MgZn3Hf4N8 (C2)

MgZn3Hf4N8 was modelled from ZnHfN2 (I-42d) by replacing 25% of the Zn by Mg in an ordered pattern.

Structure relaxed by HSE06 in the program VASP. Relaxed separately: r2SCAN (VASP), the machine-learned potential SevenNet-0+D3(BJ) and PBEsol (VASP).

Computing times, on virtual CPUs of a shared Intel Xeon server
Method | k-points | One run
HSE06 (VASP) | 2×2×2 | 6.3 min on 8 CPUs
PBEsol (VASP) | 5×5×4 | 3.5 min on 2 CPUs
r2SCAN (VASP) | 5×5×4 | 3.1 min on 12 CPUs
SevenNet-0+D3(BJ) | n/a | under 1 s on 1 CPU
One run is the wall time to compute the 16-atom cell from scratch, at fixed geometry with those k-points, plus any analysis of its bands, orbitals and charges, which differs between methods. Semilocal runs correct the energies, forces and stresses of HSE06 (VASP) for a coarse k-mesh, and a single run's time leaves them out.

Optical values are for the mean permittivity over polarisations, from direct transitions, broadened by 0.1 eV or more, and lack excitons, local fields and phonons. They have a k-mesh of their own (8×8×6), which can leave them a few per cent off. For HSE06 they come from its own bands, often on a coarser mesh. The onset of absorption is not the band gap. In tests on known crystals, it was typically 23% too low in PBEsol and 8% too low in r2SCAN, but 9% too high with the hybrid HSE06. In tests on transparent crystals, the index at 589 nm was typically 11% too high in PBEsol and 6% too high in r2SCAN, and 3 or 4% off with the hybrid HSE06. The HSE06 k-mesh is coarse, which can put its gap about 0.1 eV off.

Band gap (eV): HSE06 gives 3.34, r2SCAN gives 2.60, PBEsol gives 2.13
Formation energy (eV/atom): HSE06 gives −1.129, r2SCAN gives −1.258, SevenNet-0+D3(BJ) gives −1.115, PBEsol gives −1.110
Volume per atom (Å³): HSE06 gives 13.61, r2SCAN gives 13.55, SevenNet-0+D3(BJ) gives 13.74, PBEsol gives 13.41
Onset of strong absorption (10 per μm), in eV: HSE06 gives 4.60, r2SCAN gives 3.88, PBEsol gives 3.44
Reflectance at 589 nm (%): HSE06 gives 16.7, r2SCAN gives 19.7, PBEsol gives 22.8
Refractive index at 589 nm: HSE06 gives 2.38, r2SCAN gives 2.60, PBEsol gives 2.83

In HSE06 the gap is indirect; the conduction edge is mainly Hf d and Hf p.

At 0 K, SevenNet-0+D3(BJ) finds no imaginary vibration at the zone centre.

Monoclinic, C2 (No. 5), with a = 6.703 Å, b = 9.690 Å, c = 6.705 Å, β = 90.0°
N 4c (0.004, 0.875, 0.255), 4c (0.005, 0.375, 0.754), 4c (0.246, 0.124, 0.502), 4c (0.245, 0.626, 0.007)
Mg 2a (0, 0.000, 0)
Zn 2b (0, 0.500, 1/2), 4c (0.250, 0.250, 0.248)
Hf 2b (0, 0.999, 1/2), 2a (0, 0.501, 0), 4c (0.251, 1/4, 0.747)

Hf has 4 N at 2.04 to 2.05 Å; Mg has 4 N at 2.10 Å; Zn has 4 N at 2.09 to 2.10 Å.